Relaxed structures: Ga2CS

The amount of Cd in strained Ga2CS was varied, by putting it in place of one Ga atom (3-fold site) in cells of 36, 16 and 8 atoms. In each cell the atoms and the lattice normal to the strained plane relaxed.

Cd substituting for Ga (3-fold site) in Ga2CS (P3m1), under +2% of biaxial strain in the (0001) plane (on the ordered crystal's own axes), 5.56% Cd, relaxed in PBE (GPAW):
{"group": "R3m", "cell": {"a": 10.82, "c": 18.708}, "sites": [["C", "9b", 0.2136, 0.4272, 0.875], ["C", "9b", 0.2221, 0.4443, 0.2063], ["C", "9b", 0.2222, 0.4444, 0.539], ["Cd", "3a", 0, 0, 0.1841], ["Ga", "3a", 0, 0, 0.5204], ["Ga", "3a", 0, 0, 0.854], ["Ga", "9b", 0.2205, 0.441, 0.9805], ["Ga", "9b", 0.2216, 0.4432, 0.6458], ["Ga", "9b", 0.222, 0.444, 0.3134], ["Ga", "18c", 0.0023, 0.3336, 0.5206], ["S", "3a", 0, 0, 0.0386], ["S", "3a", 0, 0, 0.3758], ["S", "3a", 0, 0, 0.7096], ["S", "18c", 0.0007, 0.3349, 0.3773]]}

Cd substituting for Ga (3-fold site) in Ga2CS (P3m1), under +2% of biaxial strain in the (0001) plane (on the ordered crystal's own axes), 12.5% Cd, relaxed in PBE (GPAW):
16
Lattice="-1.8045 3.1229 -6.3116 1.8022 -3.1242 -6.3116 -3.6067 -6.2471 -0.0013" pbc="T T T"
C -1.696 -1.098 -10.253
C -3.611 -4.167 -10.216
Ga -3.605 -6.248 -9.867
Ga -1.803 -3.123 -9.871
S -3.596 -6.26 -7.145
S -1.801 -3.122 -7.101
Ga -3.631 -4.179 -5.96
Ga -1.816 -7.295 -5.916
Ga 0.021 -4.166 -5.926
Ga -1.794 -1.023 -5.926
C -3.716 -4.228 -3.974
C -1.798 -0.919 -3.942
Ga -3.606 -6.244 -3.556
Cd -1.809 -3.127 -3.456
S -3.611 -6.23 -0.834
S -1.818 -3.132 -0.743

Cd substituting for Ga (3-fold site) in Ga2CS (P3m1), under +2% of biaxial strain in the (0001) plane (on the ordered crystal's own axes), 25% Cd, relaxed in PBE (GPAW):
8
Lattice="1.8034 -3.1235 0 1.8034 3.1235 0 0 0 12.8594" pbc="T T T"
Ga 1.803 -1.041 0.254
C 1.803 -1.041 2.233
Cd 0 0 2.908
S 0 0 5.748
Ga 1.803 -1.041 6.932
C 1.803 -1.041 8.929
Ga 0 0 9.279
S 0 0 11.939
